Relaxed structures: TiB2

In TiB2, one B atom in 16 was replaced by O, F or Br. All runs used one cell of 24 atoms, in which the atoms and the lattice relaxed.

TiB2 (P6/mmm), relaxed in rSCAN (VASP):
{"group": "P6/mmm", "cell": {"a": 3.023, "c": 3.224}, "sites": [["B", "2d", "1/3", "2/3", 0.5], ["Ti", "1a", 0, 0, 0]]}

O substituting for B in TiB2 (P6/mmm), 1 in 16, relaxed in r2SCAN (VASP):
24
Lattice="6.1421 0.0687 0 -3.0115 5.2161 0 0 0 6.4731" pbc="T T T"
Ti 0.029 5.233 0.006
B 4.479 0.847 1.615
B 1.593 0.903 1.615
B 3.09 1.781 1.615
O 0.404 1.972 1.615
B 0.073 3.537 1.615
B 3.09 3.523 1.615
B -1.514 4.342 1.615
B 1.581 4.393 1.615
Ti 0.029 5.233 3.225
Ti 1.599 2.662 3.267
Ti 4.578 2.662 3.258
Ti 3.088 5.242 3.258
B 1.516 0.881 4.852
B 4.595 0.914 4.852
B -0.002 1.738 4.852
B 3.073 1.769 4.852
B 0.016 3.481 4.852
B 3.112 3.535 4.852
B -1.5 4.35 4.852
B 1.563 4.385 4.852
Ti 1.599 2.662 6.436
Ti 4.578 2.662 6.446
Ti 3.088 5.242 6.446

O substituting for B in TiB2 (P6/mmm), 1 in 16, relaxed in PBEsol (VASP):
24
Lattice="6.1156 0.0597 0 -3.0061 5.2067 0 0 0 6.3913" pbc="T T T"
Ti 0.025 5.221 0.002
B 4.463 0.841 1.595
B 1.579 0.893 1.595
B 3.071 1.775 1.595
O 0.37 1.949 1.595
B 0.06 3.524 1.595
B 3.074 3.511 1.595
B -1.513 4.333 1.595
B 1.57 4.376 1.595
Ti 1.586 2.651 3.221
Ti 4.559 2.651 3.214
Ti 0.025 5.221 3.187
Ti 3.073 5.226 3.214
B 1.512 0.879 4.79
B 4.578 0.907 4.79
B -0.003 1.734 4.79
B 3.058 1.762 4.79
B 0.014 3.474 4.79
B 3.095 3.522 4.79
B -1.499 4.341 4.79
B 1.552 4.371 4.79
Ti 1.586 2.651 6.359
Ti 4.559 2.651 6.367
Ti 3.073 5.226 6.367

F substituting for B in TiB2 (P6/mmm), 1 in 16, relaxed in r2SCAN (VASP):
24
Lattice="6.113 0.0299 -0.039 -3.0306 5.309 0.039 -0.041 0.0237 6.532" pbc="T T T"
Ti 3.039 0.022 0.048
Ti 4.564 2.701 0.038
F 0.342 1.579 0.986
B 1.568 0.871 1.671
B 2.997 1.823 1.657
B 3.019 3.592 1.677
B -1.573 4.466 1.696
B 1.498 4.471 1.695
B 4.401 0.875 1.766
B -0.05 3.724 1.805
Ti 2.979 0.056 3.332
Ti 1.506 2.738 3.334
Ti 4.558 2.704 3.258
Ti 3.003 5.33 3.334
B 1.476 0.924 4.945
B 4.549 0.946 4.933
B -0.038 1.798 4.86
B 3.023 1.812 4.916
B 3.04 3.58 4.882
B 1.492 4.474 4.929
B -0.037 3.561 4.972
B -1.55 4.45 4.955
Ti 1.579 2.787 6.489
Ti 2.996 5.242 6.489

F substituting for B in TiB2 (P6/mmm), 1 in 16, relaxed in PBEsol (VASP):
24
Lattice="6.0957 0.026 -0.032 -3.0253 5.292 0.032 -0.0339 0.0196 6.4422" pbc="T T T"
Ti 3.028 0.021 0.042
Ti 4.542 2.692 0.03
F 0.324 1.582 1.02
B 1.571 0.862 1.648
B 2.997 1.816 1.635
B 4.397 0.867 1.727
B 3.014 3.574 1.653
B -1.568 4.442 1.667
B 1.499 4.449 1.667
B -0.045 3.704 1.759
Ti 4.539 2.694 3.225
Ti 2.978 0.05 3.284
Ti 1.509 2.722 3.288
Ti 3 5.304 3.288
B -0.036 1.79 4.8
B 3.032 3.564 4.818
B 1.477 0.917 4.875
B 4.539 0.936 4.864
B 3.016 1.802 4.851
B -0.034 3.547 4.896
B -1.546 4.433 4.883
B 1.49 4.454 4.862
Ti 1.57 2.765 6.408
Ti 2.993 5.23 6.408

Br substituting for B in TiB2 (P6/mmm), 1 in 16, relaxed in r2SCAN (VASP):
{"group": "P-6m2", "cell": {"a": 6.219, "c": 6.589}, "sites": [["B", "1b", 0, 0, 0.5], ["B", "1e", "2/3", "1/3", 0], ["B", "1f", "2/3", "1/3", 0.5], ["B", "3j", 0.1965, 0.393, 0], ["B", "3j", 0.503, 0.006, 0], ["B", "3k", 0.001, 0.5005, 0.5], ["B", "3k", 0.1651, 0.3302, 0.5], ["Br", "1a", 0, 0, 0], ["Ti", "2h", "1/3", "2/3", 0.2608], ["Ti", "6n", 0.3483, 0.1742, 0.2613]]}

Br substituting for B in TiB2 (P6/mmm), 1 in 16, relaxed in PBEsol (VASP):
{"group": "P-6m2", "cell": {"a": 6.199, "c": 6.467}, "sites": [["B", "1b", 0, 0, 0.5], ["B", "1e", "2/3", "1/3", 0], ["B", "1f", "2/3", "1/3", 0.5], ["B", "3j", 0.194, 0.388, 0], ["B", "3j", 0.5032, 0.0063, 0], ["B", "3k", 0.0008, 0.5004, 0.5], ["B", "3k", 0.1653, 0.3306, 0.5], ["Br", "1a", 0, 0, 0], ["Ti", "2h", "1/3", "2/3", 0.2587], ["Ti", "6n", 0.3464, 0.1732, 0.2583]]}

Br substituting for B in TiB2 (P6/mmm), 1 in 16, relaxed in rSCAN (VASP):
{"group": "P-6m2", "cell": {"a": 6.205, "c": 6.572}, "sites": [["B", "1b", 0, 0, 0.5], ["B", "1e", "2/3", "1/3", 0], ["B", "1f", "2/3", "1/3", 0.5], ["B", "3j", 0.1962, 0.3924, 0], ["B", "3j", 0.503, 0.006, 0], ["B", "3k", 0.0008, 0.5004, 0.5], ["B", "3k", 0.1651, 0.3302, 0.5], ["Br", "1a", 0, 0, 0], ["Ti", "2h", "1/3", "2/3", 0.2606], ["Ti", "6n", 0.3478, 0.1739, 0.2607]]}
